Be2Mg3SSe4 (I-4m2)

This crystal was built from Be2Zn3SSe4 (I-4m2; itself made from ZnSe by substitution) by replacing Zn by Mg.

How was it computed?
We optimised the atoms and lattice with plane-wave PBEsol in VASP, keeping the symmetry. We then ran G0W0@r2SCAN (VASP) on the result. For comparison we relaxed it with the machine-learned potential PET-MAD-S 1.6.

Computing times, on virtual CPUs of a shared Intel Xeon server
Method | k-points | One run
PBEsol (VASP) | 6×6×6 | 75 s on 1 CPU
r2SCAN (VASP) | 6×6×6 | 3 min on 2 CPUs
CAM-B3LYP (VASP) | 4×4×4 | 2 min on 16 CPUs
HSE06 (VASP) | 4×4×4 | 2.6 min on 16 CPUs
G0W0@r2SCAN (VASP) | 3×3×3 | 13 min on 16 CPUs
evGW@r2SCAN (VASP) | 3×3×3 | 16 min on 16 CPUs
PET-MAD-S 1.6 | n/a | under 1 s on 1 CPU
One run is the wall time to compute the 10-atom cell from scratch, at fixed geometry with those k-points, plus any analysis of its bands, orbitals and charges, which differs between methods.

The G0W0@r2SCAN gap is rough, as its basis and k-mesh aren't fully converged. The formation energy's elemental references include the S8 molecule.

Where are the atoms?
The crystal is tetragonal, I-4m2 (No. 119), with a = 3.858 Å, c = 28.763 Å. Its sites are Be 4e (0, 0, 0.2125); S 2c (0, 1/2, 1/4); Mg 4e (0, 0, 0.3865), 2a (0, 0, 0); Se 4f (1/2, 0, 0.1707), 4f (0, 1/2, 0.0568).

What is known of its stability?
At 0 K, PBEsol finds no imaginary vibration at the zone centre.

What does the calculation predict?
Band gap (eV): PBEsol gives 2.62, G0W0@r2SCAN gives 4.38
Formation energy (eV/atom): PBEsol gives −1.018, PET-MAD-S 1.6 gives −1.228
Volume per atom (Å³): PBEsol gives 21.40, PET-MAD-S 1.6 gives 21.66
Bulk modulus (GPa): PBEsol gives 61, PET-MAD-S 1.6 gives 58
Harmonic-mean electron mass (m_e): PBEsol gives 0.264

In PBEsol the gap is direct; the valence edge is mainly Se p. evGW@r2SCAN tends to overestimate gaps. The self-consistent evGW@r2SCAN in the program VASP gives a band gap of 4.67 eV. CAM-B3LYP typically makes a semiconductor's gap 2.5 eV too wide. The hybrid CAM-B3LYP in the program VASP disagrees on the band gap, giving 7.28 eV.